Relaxed structures: VCoSi

In VCoSi, one V atom in 12 was replaced by Zr or W. All runs used one cell of 36 atoms, in which the atoms and the lattice relaxed.

VCoSi (P63mc), relaxed in PBEsol (VASP):
{"group": "P6_3mc", "cell": {"a": 3.852, "c": 5.576}, "sites": [["Co", "2b", "1/3", "2/3", 0.1611], ["Si", "2b", "1/3", "2/3", 0.7511], ["V", "2a", 0, 0, 0.499]]}

Zr substituting for V in VCoSi (P63mc), 1 in 12, relaxed in r2SCAN (VASP):
{"group": "P31m", "cell": {"a": 6.675, "c": 11.58}, "sites": [["Co", "3c", 0, 0.3333, 0.5763], ["Co", "3c", 0, 0.3451, 0.082], ["Co", "3c", 0, 0.6665, 0.3321], ["Co", "3c", 0, 0.6706, 0.8206], ["Si", "3c", 0, 0.3334, 0.3789], ["Si", "3c", 0, 0.3453, 0.8743], ["Si", "3c", 0, 0.6657, 0.6241], ["Si", "3c", 0, 0.6686, 0.1348], ["V", "1a", 0, 0, 0.2549], ["V", "1a", 0, 0, 0.4994], ["V", "1a", 0, 0, 0.7421], ["V", "2b", "1/3", "2/3", 0.0043], ["V", "2b", "1/3", "2/3", 0.2529], ["V", "2b", "1/3", "2/3", 0.4998], ["V", "2b", "1/3", "2/3", 0.7473], ["Zr", "1a", 0, 0, 0.9927]]}

Zr substituting for V in VCoSi (P63mc), 1 in 12, relaxed in PBEsol (VASP):
{"group": "P31m", "cell": {"a": 6.679, "c": 11.388}, "sites": [["Co", "3c", 0, 0.3335, 0.5781], ["Co", "3c", 0, 0.3439, 0.0835], ["Co", "3c", 0, 0.6663, 0.3346], ["Co", "3c", 0, 0.6708, 0.8219], ["Si", "3c", 0, 0.3333, 0.3772], ["Si", "3c", 0, 0.3451, 0.873], ["Si", "3c", 0, 0.6659, 0.6222], ["Si", "3c", 0, 0.668, 0.1339], ["V", "1a", 0, 0, 0.2546], ["V", "1a", 0, 0, 0.499], ["V", "1a", 0, 0, 0.7417], ["V", "2b", "1/3", "2/3", 0.0035], ["V", "2b", "1/3", "2/3", 0.2528], ["V", "2b", "1/3", "2/3", 0.4994], ["V", "2b", "1/3", "2/3", 0.747], ["Zr", "1a", 0, 0, 0.9925]]}

W substituting for V in VCoSi (P63mc), 1 in 12, relaxed in r2SCAN (VASP):
{"group": "P31m", "cell": {"a": 6.69, "c": 11.325}, "sites": [["Co", "3c", 0, 0.3334, 0.579], ["Co", "3c", 0, 0.3374, 0.0779], ["Co", "3c", 0, 0.6668, 0.3289], ["Co", "3c", 0, 0.6676, 0.8281], ["Si", "3c", 0, 0.3335, 0.3778], ["Si", "3c", 0, 0.3367, 0.8746], ["Si", "3c", 0, 0.6666, 0.6263], ["Si", "3c", 0, 0.6671, 0.1286], ["V", "1a", 0, 0, 0.2528], ["V", "1a", 0, 0, 0.5007], ["V", "1a", 0, 0, 0.7485], ["V", "2b", "1/3", "2/3", 0.0004], ["V", "2b", "1/3", "2/3", 0.2514], ["V", "2b", "1/3", "2/3", 0.5005], ["V", "2b", "1/3", "2/3", 0.749], ["W", "1a", 0, 0, 0.9982]]}

W substituting for V in VCoSi (P63mc), 1 in 12, relaxed in PBEsol (VASP):
{"group": "P31m", "cell": {"a": 6.697, "c": 11.118}, "sites": [["Co", "3c", 0, 0.3334, 0.5813], ["Co", "3c", 0, 0.3365, 0.0806], ["Co", "3c", 0, 0.6669, 0.3317], ["Co", "3c", 0, 0.6677, 0.8304], ["Si", "3c", 0, 0.3335, 0.3761], ["Si", "3c", 0, 0.337, 0.8727], ["Si", "3c", 0, 0.6664, 0.1274], ["Si", "3c", 0, 0.6666, 0.6245], ["V", "1a", 0, 0, 0.2518], ["V", "1a", 0, 0, 0.4997], ["V", "1a", 0, 0, 0.7475], ["V", "2b", "1/3", "2/3", 0.2505], ["V", "2b", "1/3", "2/3", 0.4996], ["V", "2b", "1/3", "2/3", 0.7482], ["V", "2b", "1/3", "2/3", 0.9996], ["W", "1a", 0, 0, 0.9974]]}
